Relaxed structures: Zn2GeSiN4

One point defect at a time was put into Zn2GeSiN4: N vacancy (site 2 of 4); Si-on-Ge antisite. The perfect cell has 32 atoms. Its lattice was held, and the atoms relaxed.

A neutral N vacancy (site 2 of 4) in Zn2GeSiN4 (Pc), 32-atom cell, spin-polarized, relaxed in PBE (VASP):
31
Lattice="5.161 5.3954 0.0056 -5.161 5.3954 -0.0056 -5.1539 0 6.3933" pbc="T T T"
N -0.671 4.352 0.614
N -0.677 9.85 0.675
Zn 0.061 0.964 0.838
Ge -2.548 4.439 0.787
Ge 2.606 4.468 0.816
Zn 0.041 6.267 0.753
N -3.027 6.261 0.927
N 2.078 6.271 0.969
N -3.055 3.434 2.286
N -3.072 8.821 2.284
Si -2.518 1.759 2.406
Zn 0.032 3.54 2.416
Zn -5.112 3.565 2.367
Si -2.531 7.143 2.387
N -0.764 7.064 2.452
N -0.773 1.666 2.561
N -3.214 1.034 3.85
N -3.233 6.41 3.81
Zn -2.543 4.493 3.979
Ge 0.057 6.36 3.989
Zn -2.538 9.854 3.991
N -5.65 4.434 4.112
N -0.485 4.567 4.148
Ge -5.151 6.302 4.158
N -5.64 1.943 5.498
Si -5.119 3.618 5.569
Zn -2.553 7.214 5.565
Zn -7.634 7.256 5.588
Si -5.185 9.111 5.618
N -3.354 3.727 5.696
N -3.412 9.101 5.697

A neutral Si-on-Ge antisite in Zn2GeSiN4 (Pc), 32-atom cell, relaxed in PBE (VASP):
32
Lattice="5.161 5.3954 0.0056 -5.161 5.3954 -0.0056 -5.1539 0 6.3933" pbc="T T T"
N -0.673 4.374 0.64
N -0.769 9.761 0.618
Zn 0.018 0.9 0.796
Ge -2.546 4.447 0.803
Si 2.62 4.445 0.802
Zn 0.063 6.298 0.797
N 2.136 6.15 0.989
N -3.079 6.245 0.963
N -3.02 8.863 2.209
N -3.078 3.408 2.285
Si -2.536 1.724 2.392
Zn -5.146 3.577 2.376
Zn 0.059 3.578 2.388
Si -2.535 7.163 2.377
N -0.776 1.685 2.503
N -0.777 7.072 2.493
N -3.239 1.026 3.844
N -3.236 6.441 3.823
Zn -2.543 4.479 3.997
Ge -5.112 6.348 4
Ge 0.043 6.345 4.004
Zn -2.537 9.869 3.982
N -5.624 4.542 4.166
N -0.48 4.542 4.159
N -5.628 1.977 5.494
N -5.641 7.358 5.497
Si -5.095 3.659 5.609
Zn -7.704 7.238 5.602
Zn -2.539 7.208 5.609
Si -5.141 9.047 5.601
N -3.375 9.109 5.702
N -3.334 3.772 5.774
